Tetragonal Ta3NbMo4 from first principles

The starting structure is a calculated one from the Alexandria database (agm005996554).

How was it computed?
r2SCAN: meta-GGA DFT (VASP), gave the structure
PBEsol: plane-wave DFT (VASP), relaxed for itself
PET-OMat-S: machine-learned potential, relaxed for itself
mBEEF: meta-GGA DFT (VASP), relaxed for itself

Computing times, on virtual CPUs of a shared Intel Xeon server
Method | k-points | One run
r2SCAN (VASP) | 8×8×5 | not given
r2SCAN (GPAW) | 8×8×5 | 3.1 min on 8 CPUs
PBEsol (VASP) | 8×8×5 | not given
mBEEF (VASP) | 8×8×5 | not given
rSCAN (VASP) | 8×8×5 | not given
PET-OMat-S | n/a | under 1 s on 1 CPU
One run is the wall time to compute the 8-atom cell from scratch, at fixed geometry with those k-points, plus any analysis of its bands, orbitals and charges, which differs between methods.

mBEEF is a meta-GGA that was fitted to molecules, solids and adsorption together. The density of states is a broadened average over interpolated bands, and can be 20% or more from the value at the Fermi level itself.

What does the calculation predict?
Property | Method and value
Formation energy (eV/atom) | r2SCAN gives −0.178, PBEsol gives −0.175, PET-OMat-S gives −0.158, mBEEF gives −0.186
Volume per atom (Å³) | r2SCAN gives 16.68, PBEsol gives 16.31, PET-OMat-S gives 16.87, mBEEF gives 16.19
Bulk modulus (GPa) | PET-OMat-S gives 220
Density of states at E_F (states/eV per atom) | r2SCAN gives 0.66, PBEsol gives 0.64, mBEEF gives 0.61

It has no band gap in r2SCAN, and the states at the Fermi level are mainly Mo d and Ta d.

What is known of its stability?
At 0 K, PET-OMat-S finds no imaginary vibration in a supercell of 64 atoms.

Where are the atoms?
data_Ta3NbMo4
_symmetry_space_group_name_H-M 'P4/mmm'
_symmetry_Int_Tables_number 123
_cell_length_a 4.553
_cell_length_b 4.553
_cell_length_c 6.437
_cell_angle_alpha 90
_cell_angle_beta 90
_cell_angle_gamma 90
loop_
_atom_site_label
_atom_site_fract_x
_atom_site_fract_y
_atom_site_fract_z
Nb1 0.5 0.5 0.5
Mo1 0 0.5 0.2503
Ta1 0 0 0
Ta2 0 0 0.5
Ta3 0.5 0.5 0